Computed properties of BaBi2O4 (R-3m)

The starting structure is a calculated one from the Alexandria database (agm002304445).

How was it computed?
The geometry is from HSE06+D3 (VASP, 520 eV cutoff) under symmetry constraints. Values from r2SCAN+D3(BJ) (our DFT code) and the machine-learned potential SevenNet-0+D3(BJ) follow a separate relaxation.

Computing times, on virtual CPUs of a shared AMD EPYC server
Method | k-points | One run
HSE06+D3 (VASP) | 3×3×3 | not given
r2SCAN+D3(BJ) (our DFT code) | 8×8×8 | 58 s on 1 CPU
TASK (VASP) | 8×8×8 | not given
r2SCAN+rVV10 (VASP) | 8×8×8 | not given
HISS (our DFT code) | 4×4×4 | 49 s on 1 CPU
SevenNet-0+D3(BJ) | n/a | under 1 s on 1 CPU
One run is the wall time to compute the 7-atom cell from scratch, at fixed geometry with those k-points, plus any analysis of its bands, orbitals and charges, which differs between methods. Semilocal runs correct the energies, forces and stresses of HSE06+D3 (VASP) and HISS (our DFT code) for a coarse k-mesh, and a single run's time leaves them out.

Spin-orbit coupling is left out of the properties listed below, though the crystal holds Bi. HSE06+D3 (VASP): In tests on layered crystals, this functional mostly had a layer's own lattice within 1%, but put the layers 2 to 3% too far apart. The HSE06+D3 k-mesh is coarse, which can put its gap about 0.1 eV off.

Where are the atoms?
The crystal is trigonal (R-3m). Its primitive cell in POSCAR format:
BaBi2O4
1.0
-4.01 0 0
2.005 -3.4728 0
2.005 1.1576 10.3371
O Ba Bi
4 1 2
Direct
0.2147 0.1074 0.3221
0.7853 0.8926 0.6779
0.5825 0.2912 0.8737
0.4175 0.7088 0.1263
0 0 0
0.453 0.2265 0.6796
0.547 0.7735 0.3204

What does the calculation predict?
Property | Method and value
Band gap (eV) | HSE06+D3 gives 3.29, r2SCAN+D3(BJ) gives 2.60
Formation energy (eV/atom) | r2SCAN+D3(BJ) gives −1.771, SevenNet-0+D3(BJ) gives −1.737
Volume per atom (Å³) | HSE06+D3 gives 20.56, r2SCAN+D3(BJ) gives 20.32, SevenNet-0+D3(BJ) gives 20.66
Bulk modulus (GPa) | SevenNet-0+D3(BJ) gives 47
Harmonic-mean electron mass (m_e) | r2SCAN+D3(BJ) gives 1.781

In HSE06+D3 the gap is indirect; the valence edge is mainly O p. rVV10 in our DFT code disagrees on the harmonic-mean electron mass, giving 2.977 m_e.

What is known of its stability?
At 0 K, rVV10 in our DFT code finds no imaginary vibration at the zone centre.